Computed properties of Bi7SbSe12 (Pm)

This crystal was built from Sb2Se3 (Pnma) by replacing 87.5% of the Sb by Bi in an ordered pattern.

Method
We optimised the atoms and lattice with plane-wave r2SCAN+D3(BJ) in our DFT code, keeping the symmetry. For comparison we relaxed it with the hybrid HSE06+D3(BJ) (our DFT code) and rVV10 (our DFT code).

Computing times, on virtual CPUs of a shared AMD EPYC server
Method | k-points | One run
r2SCAN+D3(BJ) (our DFT code) | 2×5×2 | 1.7 min on 2 CPUs
rVV10 (our DFT code) | 2×5×2 | 67 s on 2 CPUs
DD-r2SCANH (VASP) | 1×3×1 | not given
HSE06+D3(BJ) (our DFT code) | 2×4×2 | 3.3 min on 4 CPUs
One run is the wall time to compute the 20-atom cell from scratch, at fixed geometry with those k-points, plus any analysis of its bands, orbitals and charges, which differs between methods. One run of DD-r2SCANH (VASP) leaves out the run for its permittivity. Semilocal runs correct the energies, forces and stresses of HSE06+D3(BJ) (our DFT code) for a coarse k-mesh, and a single run's time leaves them out.

Spin-orbit coupling is left out of the properties listed below, though the crystal holds Bi and Sb. HSE06+D3(BJ) (our DFT code): In tests on layered crystals, this functional made a layer's own lattice about 1% too small, and put the layers about 3% too close. The HSE06+D3(BJ) k-mesh is coarse, which can put its gap about 0.05 eV off.

Structure
The crystal is monoclinic (Pm). Its primitive cell in extended XYZ format, in Å:
20
Lattice="11.9526 0 0.0298 0 4.1035 0 0.0291 0 11.5412" pbc="T T T"
Se 0.643 1.026 7.286
Se 11.306 3.078 4.288
Se 5.326 3.078 1.531
Se 6.631 1.026 9.988
Se 2.577 1.026 3.468
Se 9.465 3.078 8.034
Se 3.398 3.078 9.275
Se 8.559 1.026 2.274
Se 4.464 1.026 6.382
Se 7.5 3.078 5.173
Se 1.483 3.078 0.635
Se 10.482 1.026 10.935
Bi 0.146 1.026 2.021
Bi 11.855 3.078 9.645
Bi 5.793 3.078 7.746
Bi 6.178 1.026 3.844
Bi 4.149 1.026 11.118
Bi 7.813 3.078 0.45
Bi 1.86 3.078 5.3
Sb 10.189 1.026 6.318

Properties
Property | Method and value
Band gap (eV) | r2SCAN+D3(BJ) gives 1.23, HSE06+D3(BJ) gives 1.35, rVV10 gives 0.81
Formation energy (eV/atom) | r2SCAN+D3(BJ) gives −0.410, HSE06+D3(BJ) gives −0.402, rVV10 gives −0.341
Volume per atom (Å³) | r2SCAN+D3(BJ) gives 28.30, HSE06+D3(BJ) gives 26.38, rVV10 gives 29.48
Bulk modulus (GPa) | rVV10 gives 31

In r2SCAN+D3(BJ) the gap is nearly direct; the valence edge is mainly Se p.

Stability
At 0 K, r2SCAN+D3(BJ) finds no imaginary vibration at the zone centre.